Relaxed structures: SrGeF

In SrGeF, every F atom was replaced by Cl or Br. Each began in the structure of SrGeF, and the atoms and the lattice relaxed within its symmetry.

SrGeF (R-3m), relaxed in r2SCAN+rVV10 (our DFT code):
{"group": "R-3m", "cell": {"a": 4.069, "c": 25.81}, "sites": [["F", "6c", 0, 0, 0.1978], ["Ge", "6c", 0, 0, 0.3528], ["Sr", "6c", 0, 0, 0.1017]]}

SrGeF (R-3m), relaxed in HISS (our DFT code):
{"group": "R-3m", "cell": {"a": 4.063, "c": 26.099}, "sites": [["F", "6c", 0, 0, 0.1976], ["Ge", "6c", 0, 0, 0.3524], ["Sr", "6c", 0, 0, 0.1018]]}

SrGeCl (R-3m), relaxed in PBEsol (our DFT code):
{"group": "R-3m", "cell": {"a": 4.217, "c": 32.51}, "sites": [["Cl", "6c", 0, 0, 0.2119], ["Ge", "6c", 0, 0, 0.348], ["Sr", "6c", 0, 0, 0.0764]]}

SrGeCl (R-3m), relaxed in r2SCAN+rVV10 (our DFT code):
{"group": "R-3m", "cell": {"a": 4.234, "c": 31.97}, "sites": [["Cl", "6c", 0, 0, 0.2087], ["Ge", "6c", 0, 0, 0.3483], ["Sr", "6c", 0, 0, 0.0785]]}

SrGeCl (R-3m), relaxed in HSE06 (our DFT code):
{"group": "R-3m", "cell": {"a": 4.209, "c": 34.926}, "sites": [["Cl", "6c", 0, 0, 0.2163], ["Ge", "6c", 0, 0, 0.3477], ["Sr", "6c", 0, 0, 0.0739]]}

SrGeBr (R-3m), relaxed in r2SCAN+rVV10 (our DFT code):
{"group": "R-3m", "cell": {"a": 4.256, "c": 34.477}, "sites": [["Br", "6c", 0, 0, 0.2113], ["Ge", "6c", 0, 0, 0.3471], ["Sr", "6c", 0, 0, 0.0723]]}

SrGeBr (R-3m), relaxed in HISS (our DFT code):
{"group": "R-3m", "cell": {"a": 4.216, "c": 37.499}, "sites": [["Br", "6c", 0, 0, 0.2185], ["Ge", "6c", 0, 0, 0.3467], ["Sr", "6c", 0, 0, 0.0686]]}

SrGeBr (R-3m), relaxed in HSE06 (our DFT code):
{"group": "R-3m", "cell": {"a": 4.238, "c": 37.512}, "sites": [["Br", "6c", 0, 0, 0.2186], ["Ge", "6c", 0, 0, 0.3469], ["Sr", "6c", 0, 0, 0.0684]]}

SrGeBr (R-3m), relaxed in PBEsol (CP2K):
{"group": "R-3m", "cell": {"a": 4.31, "c": 33.894}, "sites": [["Br", "6c", 0, 0, 0.2098], ["Ge", "6c", 0, 0, 0.3477], ["Sr", "6c", 0, 0, 0.0738]]}
